Crystal record: InCuAlF6 (P312)

InCuAlF6 was built from InNiAlF6 (P312) by replacing Ni by Cu.

Structure relaxed by r2SCAN in the program VASP. Also run on that structure: PBEsol+SOC (VASP). Relaxed separately: PBEsol (VASP) and the machine-learned potential MACE-MPA-0.

Computing times, on virtual CPUs of a shared Intel Xeon server
Method | k-points | One run
r2SCAN (VASP) | 7×7×5 | not given
r2SCAN (GPAW) | 7×7×5 | 2 min on 8 CPUs
PBEsol (VASP) | 7×7×5 | not given
PBEsol+SOC (VASP) | 7×7×5 | not given
rSCAN (VASP) | 7×7×5 | not given
MACE-MPA-0 | n/a | under 1 s on 1 CPU
PBEsol+DMFT (w2dynamics) | 8×8×8 | not given
One run is the wall time to compute the 9-atom cell from scratch, at fixed geometry with those k-points, plus any analysis of its bands, orbitals and charges, which differs between methods. DMFT's k-points and times are for primitive cells, which can have fewer atoms, and one run covers its bands and all the iterations of its loop.

A machine-learned potential finds that this structure, once disturbed, distorts and gains at least 11 meV per atom. Relaxed with r2SCAN (GPAW) in place of r2SCAN (VASP), this cell has proportions that differ by 3%, so its geometry is uncertain. r2SCAN tends to overstate a metal's moments. r2SCAN often misses the gap of magnetic compounds like this one. The density of states is a broadened average over interpolated bands, and can be 20% or more from the value at the Fermi level itself. The spins were started parallel, and another order may lie lower.

data_InCuAlF6
_symmetry_space_group_name_H-M 'P312'
_symmetry_Int_Tables_number 149
_cell_length_a 5.234
_cell_length_b 5.234
_cell_length_c 5.32
_cell_angle_alpha 90
_cell_angle_beta 90
_cell_angle_gamma 120
loop_
_atom_site_label
_atom_site_fract_x
_atom_site_fract_y
_atom_site_fract_z
F1 0.3715 0.3149 0.1938
Al1 0.6667 0.3333 0
Cu1 0 0 0
In1 0.3333 0.6667 0.5

At 0 K, MACE-MPA-0 finds it unstable against strain.

Property | Method and value
Formation energy (eV/atom) | r2SCAN gives −2.682, PBEsol gives −2.424
Spin moment per atom (μB) | r2SCAN gives 0.11, PBEsol gives 0.08, PBEsol+SOC gives 0.09
Volume per atom (Å³) | r2SCAN gives 14.03, PBEsol gives 13.83, MACE-MPA-0 gives 15.26
Density of states at E_F (states/eV per atom) | r2SCAN gives 0.51, PBEsol gives 0.62, PBEsol+SOC gives 0.61

It has no band gap in r2SCAN, and the states at the Fermi level are mainly Cu d. The hybrid HSE06 in the program VASP has no result, as it failed a test of convergence. Dynamical mean-field theory (PBEsol+DMFT in w2dynamics; U = 9.4 eV and J = 0.98 eV on Cu d; a static U of 12 eV on F p) describes the paramagnet at 600 K. Such results depend on U and J, and a gap is typically 0.6 eV off. The paramagnet is an insulator, whose states are 0% Cu d just below the gap and 71% just above. It has a gap of about 4.2 eV and unscreened d moments of up to 1.0 μB.